Relaxed structures: Sc5Te3

The amount of Zr in Sc5Te3 was varied, by putting it in place of one Sc atom (8-fold site) in cells of 32 and 16 atoms. In each cell the atoms and the lattice relaxed.

Sc5Te3 (P63/mcm), relaxed in PBEsol (our DFT code):
{"group": "P6_3/mcm", "cell": {"a": 8.423, "c": 5.701}, "sites": [["Sc", "4d", "1/3", "2/3", 0], ["Sc", "6g", 0, 0.2564, 0.25], ["Te", "6g", 0, 0.3826, 0.75]]}

Sc5Te3 (P63/mcm), relaxed in SOGGA (VASP):
{"group": "P6_3/mcm", "cell": {"a": 8.398, "c": 5.687}, "sites": [["Sc", "4d", "1/3", "2/3", 0], ["Sc", "6g", 0, 0.2554, 0.25], ["Te", "6g", 0, 0.3838, 0.75]]}

Sc5Te3 (P63/mcm), relaxed in r2SCAN+rVV10 (our DFT code):
{"group": "P6_3/mcm", "cell": {"a": 8.492, "c": 5.755}, "sites": [["Sc", "4d", "1/3", "2/3", 0], ["Sc", "6g", 0, 0.2568, 0.25], ["Te", "6g", 0, 0.3814, 0.75]]}

Sc5Te3 (P63/mcm), relaxed in HSE06 (our DFT code):
{"group": "P6_3/mcm", "cell": {"a": 8.495, "c": 5.753}, "sites": [["Sc", "4d", "1/3", "2/3", 0], ["Sc", "6g", 0, 0.256, 0.25], ["Te", "6g", 0, 0.3829, 0.75]]}

Zr substituting for Sc (8-fold site) in Sc5Te3 (P63/mcm), 5% Zr, relaxed in r2SCAN (our DFT code):
{"group": "P312", "cell": {"a": 8.521, "c": 11.572}, "sites": [["Sc", "1d", "1/3", "2/3", 0.5], ["Sc", "1e", "2/3", "1/3", 0], ["Sc", "1f", "2/3", "1/3", 0.5], ["Sc", "2h", "1/3", "2/3", 0.2488], ["Sc", "2i", "2/3", "1/3", 0.2499], ["Sc", "6l", 0.002, 0.2609, 0.1238], ["Sc", "6l", 0.2574, 0.0005, 0.624], ["Te", "6l", 0.0008, 0.3817, 0.3744], ["Te", "6l", 0.3806, 0.0025, 0.8748], ["Zr", "1c", "1/3", "2/3", 0]]}

Zr substituting for Sc (8-fold site) in Sc5Te3 (P63/mcm), 5% Zr, relaxed in PBEsol (our DFT code):
{"group": "P312", "cell": {"a": 8.418, "c": 11.422}, "sites": [["Sc", "1d", "1/3", "2/3", 0.5], ["Sc", "1e", "2/3", "1/3", 0], ["Sc", "1f", "2/3", "1/3", 0.5], ["Sc", "2h", "1/3", "2/3", 0.2492], ["Sc", "2i", "2/3", "1/3", 0.2499], ["Sc", "6l", 0.0016, 0.2593, 0.124], ["Sc", "6l", 0.2563, 0.0003, 0.6242], ["Te", "6l", 0.0006, 0.3831, 0.3745], ["Te", "6l", 0.3822, 0.0019, 0.8749], ["Zr", "1c", "1/3", "2/3", 0]]}

Zr substituting for Sc (8-fold site) in Sc5Te3 (P63/mcm), 5% Zr, relaxed in SOGGA (VASP):
{"group": "P312", "cell": {"a": 8.394, "c": 11.387}, "sites": [["Sc", "1d", "1/3", "2/3", 0.5], ["Sc", "1e", "2/3", "1/3", 0], ["Sc", "1f", "2/3", "1/3", 0.5], ["Sc", "2h", "1/3", "2/3", 0.2494], ["Sc", "2i", "2/3", "1/3", 0.2499], ["Sc", "6l", 0.0014, 0.258, 0.124], ["Sc", "6l", 0.2556, 0.0003, 0.6243], ["Te", "6l", 0.0005, 0.3842, 0.3746], ["Te", "6l", 0.3834, 0.0016, 0.8749], ["Zr", "1c", "1/3", "2/3", 0]]}

Zr substituting for Sc (8-fold site) in Sc5Te3 (P63/mcm), 5% Zr, relaxed in r2SCAN+rVV10 (our DFT code):
{"group": "P312", "cell": {"a": 8.487, "c": 11.523}, "sites": [["Sc", "1d", "1/3", "2/3", 0.5], ["Sc", "1e", "2/3", "1/3", 0], ["Sc", "1f", "2/3", "1/3", 0.5], ["Sc", "2h", "1/3", "2/3", 0.2488], ["Sc", "2i", "2/3", "1/3", 0.2499], ["Sc", "6l", 0.002, 0.2599, 0.1239], ["Sc", "6l", 0.2565, 0.0005, 0.6241], ["Te", "6l", 0.0007, 0.3822, 0.3745], ["Te", "6l", 0.3812, 0.0025, 0.8748], ["Zr", "1c", "1/3", "2/3", 0]]}

Zr substituting for Sc (8-fold site) in Sc5Te3 (P63/mcm), 5% Zr, relaxed in HSE06 (our DFT code):
{"group": "P312", "cell": {"a": 8.486, "c": 11.516}, "sites": [["Sc", "1d", "1/3", "2/3", 0.5], ["Sc", "1e", "2/3", "1/3", 0], ["Sc", "1f", "2/3", "1/3", 0.5], ["Sc", "2h", "1/3", "2/3", 0.2489], ["Sc", "2i", "2/3", "1/3", 0.2497], ["Sc", "6l", 0.0017, 0.2579, 0.124], ["Sc", "6l", 0.2553, 0.0007, 0.6241], ["Te", "6l", 0.001, 0.3838, 0.3745], ["Te", "6l", 0.3827, 0.0019, 0.8751], ["Zr", "1c", "1/3", "2/3", 0]]}

Zr substituting for Sc (8-fold site) in Sc5Te3 (P63/mcm), 10% Zr, relaxed in r2SCAN (our DFT code):
{"group": "P312", "cell": {"a": 8.523, "c": 5.79}, "sites": [["Sc", "1b", 0, 0, 0.5], ["Sc", "1e", "2/3", "1/3", 0], ["Sc", "1f", "2/3", "1/3", 0.5], ["Sc", "6l", 0.0742, 0.4058, 0.7565], ["Te", "6l", 0.3351, 0.047, 0.2523], ["Zr", "1a", 0, 0, 0]]}

Zr substituting for Sc (8-fold site) in Sc5Te3 (P63/mcm), 10% Zr, relaxed in PBEsol (our DFT code):
{"group": "P312", "cell": {"a": 8.419, "c": 5.717}, "sites": [["Sc", "1b", 0, 0, 0.5], ["Sc", "1e", "2/3", "1/3", 0], ["Sc", "1f", "2/3", "1/3", 0.5], ["Sc", "6l", 0.0754, 0.4074, 0.7555], ["Te", "6l", 0.3346, 0.0486, 0.252], ["Zr", "1a", 0, 0, 0]]}

Zr substituting for Sc (8-fold site) in Sc5Te3 (P63/mcm), 10% Zr, relaxed in SOGGA (VASP):
{"group": "P312", "cell": {"a": 8.395, "c": 5.701}, "sites": [["Sc", "1c", "1/3", "2/3", 0], ["Sc", "1d", "1/3", "2/3", 0.5], ["Sc", "1f", "2/3", "1/3", 0.5], ["Sc", "6l", 0.2579, 0.0011, 0.7549], ["Te", "6l", 0.0011, 0.3832, 0.2517], ["Zr", "1e", "2/3", "1/3", 0]]}

Zr substituting for Sc (8-fold site) in Sc5Te3 (P63/mcm), 10% Zr, relaxed in r2SCAN+rVV10 (our DFT code):
{"group": "P312", "cell": {"a": 8.49, "c": 5.766}, "sites": [["Sc", "1c", "1/3", "2/3", 0], ["Sc", "1d", "1/3", "2/3", 0.5], ["Sc", "1f", "2/3", "1/3", 0.5], ["Sc", "6l", 0.2597, 0.0016, 0.7559], ["Te", "6l", 0.0018, 0.381, 0.2522], ["Zr", "1e", "2/3", "1/3", 0]]}

Zr substituting for Sc (8-fold site) in Sc5Te3 (P63/mcm), 10% Zr, relaxed in HSE06 (our DFT code):
{"group": "P312", "cell": {"a": 8.486, "c": 5.762}, "sites": [["Sc", "1c", "1/3", "2/3", 0], ["Sc", "1d", "1/3", "2/3", 0.5], ["Sc", "1f", "2/3", "1/3", 0.5], ["Sc", "6l", 0.2583, 0.0014, 0.7562], ["Te", "6l", 0.0014, 0.3824, 0.2518], ["Zr", "1e", "2/3", "1/3", 0]]}
